Relaxed structures: MnFe4B2P

Biaxial strain was applied to MnFe4B2P in the (100) plane. Positive strain is tensile. Indices refer to the conventional cell of the ordered crystal (I4/mcm). The atoms and the rest of the lattice relaxed, so that the only stress is the imposed one.

MnFe4B2P (I4/mcm), spin-polarized, relaxed in PBEsol (Quantum ESPRESSO):
{"group": "I4/mcm", "cell": {"a": 5.415, "c": 10.109}, "sites": [["B", "8h", 0.1196, 0.3804, 0], ["Fe", "16l", 0.1696, 0.3304, 0.3609], ["Mn", "4c", 0, 0, 0], ["P", "4a", 0, 0, 0.25]]}

MnFe4B2P (I4/mcm), -1.5% biaxial strain in the (100) plane, spin-polarized, relaxed in PBEsol (Quantum ESPRESSO):
{"group": "Ibam", "cell": {"a": 5.334, "b": 5.496, "c": 9.957}, "sites": [["B", "8j", 0.1206, 0.3804, 0], ["Fe", "16k", 0.1671, 0.3301, 0.3604], ["Mn", "4c", 0, 0, 0], ["P", "4a", 0, 0, 0.25]]}

MnFe4B2P (I4/mcm), -3% biaxial strain in the (100) plane, spin-polarized, relaxed in PBEsol (Quantum ESPRESSO):
{"group": "Ibam", "cell": {"a": 5.253, "b": 5.587, "c": 9.806}, "sites": [["B", "8j", 0.122, 0.3808, 0], ["Fe", "16k", 0.1648, 0.3297, 0.3601], ["Mn", "4c", 0, 0, 0], ["P", "4a", 0, 0, 0.25]]}

MnFe4B2P (I4/mcm), -4.5% biaxial strain in the (100) plane, spin-polarized, relaxed in PBEsol (Quantum ESPRESSO):
{"group": "Ibam", "cell": {"a": 5.172, "b": 5.683, "c": 9.654}, "sites": [["B", "8j", 0.1237, 0.3815, 0], ["Fe", "16k", 0.1628, 0.3294, 0.3599], ["Mn", "4c", 0, 0, 0], ["P", "4a", 0, 0, 0.25]]}

MnFe4B2P (I4/mcm), -4.5% biaxial strain in the (100) plane, other dimensions held, spin-polarized, relaxed in PBEsol (Quantum ESPRESSO):
{"group": "Ibam", "cell": {"a": 5.172, "b": 5.415, "c": 9.654}, "sites": [["B", "8j", 0.1233, 0.3783, 0], ["Fe", "16k", 0.1637, 0.3325, 0.3592], ["Mn", "4c", 0, 0, 0], ["P", "4a", 0, 0, 0.25]]}
